Ta2CrSe4Te2 (P3m1)

The starting structure is a calculated one from the Alexandria database (agm004562660).

How was it computed?
r2SCAN+rVV10: meta-GGA DFT (our DFT code), gave the structure
HSE06: hybrid DFT (our DFT code), at the r2SCAN+rVV10 geometry
rVV10: plane-wave DFT (our DFT code), relaxed for itself
optB86b-vdW: plane-wave DFT (VASP), relaxed for itself

Computing times, on virtual CPUs of a shared AMD EPYC server
Method | k-points | One run
r2SCAN+rVV10 (our DFT code) | 10×10×2 | 81 s on 1 CPU
r2SCAN+rVV10 (VASP) | 10×10×2 | not given
rVV10 (our DFT code) | 10×10×2 | 54 s on 1 CPU
optB86b-vdW (VASP) | 10×10×2 | not given
SCAN (VASP) | 10×10×2 | not given
HSE06 (our DFT code) | 10×10×2 | 1.7 min on 8 CPUs
PBEsol+DMFT (w2dynamics) | 12×12×2 | not given
One run is the wall time to compute the 9-atom cell from scratch, at fixed geometry with those k-points, plus any analysis of its bands, orbitals and charges, which differs between methods. DMFT's k-points and times are for primitive cells, which can have fewer atoms, and one run covers its bands and all the iterations of its loop.

The properties listed below are for a state without spin. A further run found that under rVV10 a magnetic state lies lower, so the missing moment comes from the set-up and isn't that functional's prediction. Bulk Ta2CrSe4Te2 was computed without spin, since parallel spins gain little or nothing in it. At its relaxed geometry under rVV10, an antiparallel start keeps its moments and ends about 60 meV per magnetic atom lower, so the moment, gap and stability given are not the ground state's. HSE06 tends to make a metal's bands too wide and its moments too large, so a GGA is often nearer to measurement. The density of states is a broadened average over interpolated bands, and can be 20% or more from the value at the Fermi level itself.

What does the calculation predict?
Property | Method and value
Formation energy (eV/atom) | r2SCAN+rVV10 gives −0.611, rVV10 gives −0.477, optB86b-vdW gives −0.559
Volume per atom (Å³) | r2SCAN+rVV10 gives 23.51, rVV10 gives 24.17, optB86b-vdW gives 23.32
Density of states at E_F (states/eV per atom) | r2SCAN+rVV10 gives 0.66, HSE06 gives 0.53, rVV10 gives 0.74, optB86b-vdW gives 0.73
Highest phonon at Γ (cm⁻¹) | rVV10 gives 312

It has no band gap in r2SCAN+rVV10, and the states at the Fermi level are mainly Ta d and Cr d. It has none in HSE06 either. Dynamical mean-field theory (PBEsol+DMFT in w2dynamics; U = 4.5 eV and J = 0.7 eV on Cr d; a static U of 3 eV on Se p and 2 eV on Te p) describes the paramagnet at 600 K. Such results depend on U and J, and some true Mott insulators stay metals. The paramagnet is a Fermi liquid. It has a mass enhancement of 1.0 and no large unscreened d moment.

What is known of its stability?
At 0 K, rVV10 finds a vibration that is very soft or unstable.

Where are the atoms?
data_Ta2CrSe4Te2
_symmetry_space_group_name_H-M 'P3m1'
_symmetry_Int_Tables_number 156
_cell_length_a 3.453
_cell_length_b 3.453
_cell_length_c 20.494
_cell_angle_alpha 90
_cell_angle_beta 90
_cell_angle_gamma 120
loop_
_atom_site_label
_atom_site_fract_x
_atom_site_fract_y
_atom_site_fract_z
Cr1 0 0 0.0001
Se1 0 0 0.5922
Se2 0 0 0.7542
Se3 0.3333 0.6667 0.2744
Se4 0.3333 0.6667 0.4365
Te1 0.3333 0.6667 0.0827
Te2 0.3333 0.6667 0.9173
Ta1 0 0 0.3555
Ta2 0.3333 0.6667 0.6732